Relaxed structures: HfTi3O8

Biaxial strain was applied to HfTi3O8 in the (100) plane. Positive strain is tensile. Indices refer to the conventional cell of the ordered crystal (C222). On the tetragonal axes of the simpler crystal in which Ti and Hf aren't told apart, (100) is of the type {110}. The atoms and the rest of the lattice relaxed, so that the only stress is the imposed one.

HfTi3O8 (C222), -3% biaxial strain in the (100) plane, relaxed in PBEsol (GPAW):
{"group": "C222", "cell": {"a": 5.598, "b": 9.556, "c": 5.256}, "sites": [["Hf", "2c", 0, 0.5, 0.5], ["O", "4g", 0, 0.2116, 0], ["O", "4h", 0, 0.2825, 0.5], ["O", "8l", 0.2423, 0.0453, 0.7585], ["Ti", "2a", 0, 0, 0], ["Ti", "4k", 0.25, 0.25, 0.7552]]}

HfTi3O8 (C222), -1.5% biaxial strain in the (100) plane, relaxed in PBEsol (GPAW):
{"group": "C222", "cell": {"a": 5.505, "b": 9.704, "c": 5.338}, "sites": [["Hf", "2c", 0, 0.5, 0.5], ["O", "4g", 0, 0.21, 0], ["O", "4h", 0, 0.2848, 0.5], ["O", "8l", 0.2425, 0.0471, 0.7591], ["Ti", "2a", 0, 0, 0], ["Ti", "4k", 0.25, 0.25, 0.7552]]}

HfTi3O8 (C222), +1.5% biaxial strain in the (100) plane, relaxed in PBEsol (GPAW):
{"group": "C222", "cell": {"a": 5.319, "b": 10.0, "c": 5.5}, "sites": [["Hf", "2c", 0, 0.5, 0.5], ["O", "4g", 0, 0.2069, 0], ["O", "4h", 0, 0.2892, 0.5], ["O", "8l", 0.243, 0.0505, 0.76], ["Ti", "2a", 0, 0, 0], ["Ti", "4k", 0.25, 0.25, 0.7551]]}

HfTi3O8 (C222), +3% biaxial strain in the (100) plane, relaxed in PBEsol (GPAW):
{"group": "C222", "cell": {"a": 5.227, "b": 10.147, "c": 5.582}, "sites": [["Hf", "2c", 0, 0.5, 0.5], ["O", "4g", 0, 0.2055, 0], ["O", "4h", 0, 0.2914, 0.5], ["O", "8l", 0.2432, 0.0521, 0.7603], ["Ti", "2a", 0, 0, 0], ["Ti", "4k", 0.25, 0.25, 0.7551]]}

HfTi3O8 (C222), +3% biaxial strain in the (100) plane, other dimensions held, relaxed in PBEsol (GPAW):
{"group": "C222", "cell": {"a": 5.412, "b": 10.147, "c": 5.582}, "sites": [["Hf", "2c", 0, 0.5, 0.5], ["O", "4g", 0, 0.2055, 0], ["O", "4h", 0, 0.2912, 0.5], ["O", "8l", 0.243, 0.0516, 0.7598], ["Ti", "2a", 0, 0, 0], ["Ti", "4k", 0.25, 0.25, 0.7554]]}
